Relaxed structures: ZnS

Shear strain was applied to ZnS between [11-20] and [0001]. The strain is the decrease of the right angle between them, in hundredths of a radian. Only the atoms relaxed in the strained cells.

ZnS (R3m), +1.5% shear strain between [11-20] and [0001], relaxed in PBE (VASP):
8
Lattice="-1.924 -0.0144 -3.3325 -1.924 -0.0144 3.3325 2.0185 12.6118 1.1108" pbc="T T T"
Zn -1.905 3.134 -1.112
S -1.879 5.492 -1.11
Zn -0.004 0.004 0
S 0.021 2.362 -0.001
Zn -1.88 6.283 1.112
S -1.855 8.645 1.111
Zn 0.066 9.451 2.222
S 0.094 11.814 2.222

ZnS (R3m), +3% shear strain between [11-20] and [0001], relaxed in PBE (VASP):
8
Lattice="-1.924 -0.0289 -3.3325 -1.924 -0.0289 3.3325 2.113 12.6262 1.1108" pbc="T T T"
Zn -1.885 3.12 -1.112
S -1.834 5.478 -1.11
Zn -0.008 0.004 0.001
S 0.043 2.362 -0.001
Zn -1.837 6.269 1.111
S -1.786 8.631 1.11
Zn 0.133 9.452 2.222
S 0.187 11.814 2.223

ZnS (R3m), +4.5% shear strain between [11-20] and [0001], relaxed in PBE (VASP):
8
Lattice="-1.924 -0.0433 -3.3325 -1.924 -0.0433 3.3325 2.2074 12.6407 1.1108" pbc="T T T"
Zn -1.865 3.105 -1.112
S -1.789 5.464 -1.111
Zn -0.012 0.004 0.002
S 0.065 2.362 -0.001
Zn -1.794 6.254 1.111
S -1.717 8.617 1.109
Zn 0.199 9.452 2.221
S 0.28 11.814 2.225
